Crystal record: Zr2MoW3O16 (P1)

This crystal was built from ZrMo2O8 (C2/c) by replacing 75% of the Mo by W in an ordered pattern.

Method
The geometry is from r2SCAN (VASP, 520 eV cutoff). Single-point runs followed with the hybrid HSE06 (VASP). Values from PBEsol (VASP) follow a separate relaxation.

Computing times, on virtual CPUs of a shared Intel Xeon server
Method | k-points | One run
r2SCAN (VASP) | 3×3×3 | 5.4 min on 4 CPUs
PBEsol (VASP) | 3×3×3 | 4.7 min on 2 CPUs
HSE06 (VASP) | 2×2×2 | 8.8 min on 16 CPUs
One run is the wall time to compute the 22-atom cell from scratch, at fixed geometry with those k-points, plus any analysis of its bands, orbitals and charges, which differs between methods.

Spin-orbit coupling is left out of the properties listed below, though the crystal holds W. Optical values are for the mean permittivity over polarisations, from direct transitions, broadened by 0.1 eV or more, and lack excitons, local fields and phonons. They have a k-mesh of their own (4×4×4), which can leave them a few per cent off. For HSE06 they come from the transitions of r2SCAN, all moved by the difference between the direct gaps, which can jump by a few tenths of an eV where that gap changes its k-point or its bands. The onset of absorption is not the band gap. In tests on known crystals, it was typically 23% too low in PBEsol and 8% too low in r2SCAN, but 9% too high with the hybrid HSE06.

Structure
The crystal is triclinic (P1). Its primitive cell in POSCAR format:
Zr2MoW3O16
1.0
5.8779 -3.8296 0.0467
5.8831 3.8368 0.0524
-4.0466 0.002 6.3037
O Zr W Mo
16 2 3 1
Direct
0.9728 0.2083 0.5773
0.019 0.7944 0.4193
0.7914 0.0267 0.9229
0.2059 0.9808 0.0823
0.6815 0.6278 0.6685
0.3295 0.3843 0.3394
0.3712 0.3192 0.8309
0.6139 0.6746 0.1612
0.9363 0.354 0.2915
0.0717 0.6501 0.7121
0.6465 0.061 0.2094
0.3504 0.9292 0.7888
0.9837 0.3236 0.938
0.0239 0.6782 0.0637
0.6759 0.0159 0.5618
0.3209 0.9761 0.4366
0.9782 0.024 0.2508
0.019 0.9801 0.749
0.9569 0.4989 0.7625
0.0536 0.5024 0.2399
0.5002 0.044 0.7363
0.4974 0.9464 0.2578

Properties
Band gap (eV): r2SCAN gives 3.50, HSE06 gives 4.57, PBEsol gives 2.69
Formation energy (eV/atom): r2SCAN gives −2.655, PBEsol gives −2.511
Volume per atom (Å³): r2SCAN gives 12.99, PBEsol gives 12.71
Onset of strong absorption (10 per μm), in eV: r2SCAN gives 3.95, HSE06 gives 4.95, PBEsol gives 3.34

In r2SCAN the gap is nearly direct; the valence edge is mainly O p; the conduction edge is mainly Mo d and O p.